Crystal record: ScAl5B2N8 (P3m1)

The starting structure is that of AlN (P6_3mc), with 1/8 of the Al replaced by Sc and 1/4 of the Al replaced by B in one ordered arrangement.

The geometry is from HSE06 (VASP, 520 eV cutoff) under symmetry constraints. Values from r2SCAN (VASP) and the machine-learned potential PET-OMat-S follow a separate relaxation.

Computing times, on virtual CPUs of a shared Intel Xeon server
Method | k-points | One run
HSE06 (VASP) | 5×5×1 | 6.2 min on 16 CPUs
r2SCAN (VASP) | 9×9×1 | 2.6 min on 1 CPU
LAK (VASP) | 9×9×1 | 7.2 min on 2 CPUs
TM (VASP) | 9×9×1 | 18 min on 1 CPU
r2SCANh (VASP) | 5×5×1 | 5.5 min on 6 CPUs
PET-OMat-S | n/a | under 1 s on 1 CPU
One run is the wall time to compute the 16-atom cell from scratch, at fixed geometry with those k-points, plus any analysis of its bands, orbitals and charges, which differs between methods. Semilocal runs correct the energies, forces and stresses of HSE06 (VASP) for a coarse k-mesh, and a single run's time leaves them out.

A machine-learned potential finds that this structure, once disturbed, distorts and gains at least 179 meV per atom. The HSE06 k-mesh is coarse, which can put its gap about 0.05 eV off.

The crystal is trigonal, P3m1 (No. 156), with a = 3.033 Å, c = 19.589 Å. Its sites are B 1c (2/3, 1/3, 0.1346), 1c (2/3, 1/3, 0.8789); N 1c (2/3, 1/3, 0.2115), 1b (1/3, 2/3, 0.1088), 1c (2/3, 1/3, 0.4665), 1b (1/3, 2/3, 0.3378), 1c (2/3, 1/3, 0.7237), 1b (1/3, 2/3, 0.5951), 1c (2/3, 1/3, 0.9547), 1b (1/3, 2/3, 0.8532); Al 1b (1/3, 2/3, 0.2417), 1c (2/3, 1/3, 0.3706), 1b (1/3, 2/3, 0.4992), 1c (2/3, 1/3, 0.6278), 1b (1/3, 2/3, 0.7563); Sc 1b (1/3, 2/3, 0.9999).

At 0 K, PET-OMat-S finds it unstable, with imaginary vibration at the zone centre (down to 90i cm⁻¹).

Method | Band gap (eV) | Formation energy (eV/atom) | Volume per atom (Å³) | Harmonic-mean electron mass (m_e)
HSE06 | 3.45 | −1.194 | 9.76 | 0.853
r2SCAN | 2.55 | −1.307 | 9.81 | 0.873
PET-OMat-S | n/a | −1.126 | 10.00 | n/a

In HSE06 the gap is direct.